Relaxed structures: MnNiSe2

One point defect at a time was put into MnNiSe2: Se-on-Ni antisite; Se vacancy; Ar interstitial. The perfect cell has 36 atoms. Its lattice was held, and the atoms relaxed.

A neutral Se-on-Ni antisite in MnNiSe2 (P-3m1), 36-atom cell, spin-polarized, relaxed in PBEsol:
{"group": "R-3m", "cell": {"a": 10.904, "c": 16.567}, "sites": [["Mn", "3b", 0, 0, 0.5], ["Mn", "6c", 0, 0, 0.1614], ["Mn", "18g", 0, 0.3217, 0.5], ["Ni", "6c", 0, 0, 0.3286], ["Ni", "18f", 0, 0.3363, 0], ["Se", "3a", 0, 0, 0], ["Se", "18h", 0.093, 0.5465, 0.5816], ["Se", "18h", 0.109, 0.2179, 0.5902], ["Se", "18h", 0.1093, 0.5546, 0.9195]]}

A neutral Se vacancy in MnNiSe2 (P-3m1), 36-atom cell, spin-polarized, relaxed in PBEsol:
{"group": "R3m", "cell": {"a": 10.904, "c": 16.567}, "sites": [["Mn", "9b", 0.0956, 0.5478, 0.7217], ["Mn", "9b", 0.1086, 0.2172, 0.7236], ["Mn", "9b", 0.1099, 0.5549, 0.0568], ["Ni", "9b", 0.097, 0.5485, 0.5527], ["Ni", "9b", 0.1088, 0.2175, 0.2209], ["Ni", "9b", 0.109, 0.5545, 0.2238], ["Se", "3a", 0, 0, 0.3006], ["Se", "3a", 0, 0, 0.6347], ["Se", "9b", 0.2151, 0.1076, 0.1346], ["Se", "9b", 0.2156, 0.1078, 0.8176], ["Se", "9b", 0.2212, 0.1106, 0.4801], ["Se", "18c", 0.0027, 0.334, 0.9669]]}
